Crystal record: Na2Be2SbAs (P-3m1)

Na2Be2SbAs was modelled from LiBeAs (P63mc) by replacing Li by Na, then making a 2 + 2 superlattice of As and Sb (0001) planes (on the ordered crystal's own axes).

How was it computed?
We optimised the atoms and lattice with plane-wave r2SCAN, keeping the symmetry. We then ran the hybrid HSE06 on the result. For comparison we relaxed it with PBEsol and r2SCAN+D3(BJ).

Computing times, on virtual CPUs of a shared AMD EPYC server
Method | k-points | One run
r2SCAN | 7×7×2 | 52 s on 1 CPU
PBEsol | 7×7×2 | 25 s on 1 CPU
r2SCAN+D3(BJ) | 7×7×2 | 21 s on 1 CPU
HSE06 | 4×4×1 | 53 s on 1 CPU
HSE12s | 4×4×1 | 52 s on 1 CPU
One run is the wall time to compute the 12-atom cell from scratch, at fixed geometry with those k-points, plus any analysis of its bands, orbitals and charges, which differs between methods.

Spin-orbit coupling is left out of the properties listed below, though the crystal holds Sb.

Where are the atoms?
The crystal is trigonal (P-3m1). Its primitive cell in extended XYZ format, in Å:
12
Lattice="3.9983 0 0 -1.9992 3.4626 0 0 0 18.1393" pbc="T T T"
Na 0 0 8.965
Na 0 0 18.034
Na 0 0 4.259
Na 0 0 13.67
Be 0 2.308 2.079
Be 0 2.308 11.312
Be 1.999 1.154 6.617
Be 1.999 1.154 15.851
Sb 0 2.308 6.612
Sb 1.999 1.154 11.317
As 0 2.308 15.853
As 1.999 1.154 2.077

What does the calculation predict?
Property | r2SCAN | HSE06 | PBEsol | r2SCAN+D3(BJ)
Band gap (eV) | 0.96 | 1.26 | 0.62 | 0.96
Formation energy (eV/atom) | −0.377 | n/a | −0.235 | −0.366
Volume per atom (Å³) | 20.93 | n/a | 20.61 | 20.28
Mean static permittivity | 12.1 | n/a | n/a | 11.8
Bulk modulus (GPa) | n/a | n/a | 41 | n/a
Harmonic-mean electron mass (m_e) | 0.523 | n/a | 0.546 | 0.549

In r2SCAN the gap is indirect; the valence edge is mainly Sb p; the conduction edge is mainly Na s and Be p.

What is known of its stability?
At 0 K, r2SCAN finds no imaginary vibration at the zone centre.